CdHfN2 (I41/amd)

This crystal was built from MgHfN2 (I41/amd) by replacing Mg by Cd.

How was it computed?
Structure relaxed by r2SCAN in our DFT code. Relaxed separately: the hybrid HSE06 (our DFT code), PBEsol (our DFT code) and the machine-learned potential PET-OMat-S.

Computing times, on virtual CPUs of a shared AMD EPYC server
Method | k-points | One run
r2SCAN (our DFT code) | 12×12×12 | 2.2 min on 1 CPU
r2SCAN (VASP) | 12×12×12 | not given
PBEsol (our DFT code) | 12×12×12 | 83 s on 1 CPU
r2SCAN+rVV10 (our DFT code) | 12×12×12 | 81 s on 1 CPU
DD-r2SCANH (our DFT code) | 7×7×7 | 42 s on 6 CPUs
HSE06 (our DFT code) | 11×11×11 | 41 s on 16 CPUs
PET-OMat-S | n/a | under 1 s on 1 CPU
One run is the wall time to compute the 8-atom cell from scratch, at fixed geometry with those k-points, plus any analysis of its bands, orbitals and charges, which differs between methods. One run of DD-r2SCANH (our DFT code) leaves out the run for its permittivity.

Where are the atoms?
The crystal is tetragonal (I41/amd). Its primitive cell in extended XYZ format, in Å:
8
Lattice="-2.2608 2.2608 4.9763 2.2608 -2.2608 4.9763 2.2608 2.2608 -4.9763" pbc="T T T"
N 0 0 7.758
N 0 2.261 4.683
N 0 2.261 0.293
N 0 0 2.195
Cd 2.261 0 2.488
Cd 0 0 4.976
Hf 0 0 0
Hf 0 2.261 2.488

Hf has 6 N at 2.19 to 2.28 Å; Cd has 4 N at 2.28 Å.

What does the calculation predict?
Property | r2SCAN | HSE06 | PBEsol | PET-OMat-S
Band gap (eV) | 1.00 | 1.57 | 0.60 | n/a
Formation energy (eV/atom) | −0.912 | −0.768 | −0.797 | −0.762
Volume per atom (Å³) | 12.72 | 12.70 | 12.53 | 12.91
Bulk modulus (GPa) | n/a | n/a | 187 | 171
Harmonic-mean electron mass (m_e) | 0.225 | 0.234 | 0.207 | n/a
Harmonic-mean hole mass (m_e) | 0.60 | 0.56 | 0.59 | n/a
Shear modulus (GPa) | n/a | n/a | 91 | 83
Debye temperature from elasticity (K) | n/a | n/a | 419 | 403
Highest TO phonon at Γ (cm⁻¹) | 529 | n/a | 515 | 519

In r2SCAN the gap is indirect; the valence edge is mainly N p; the conduction edge is mainly Cd s and N s.

What is known of its stability?
At 0 K, r2SCAN finds it unstable, with imaginary vibration at the zone centre (down to 41i cm⁻¹).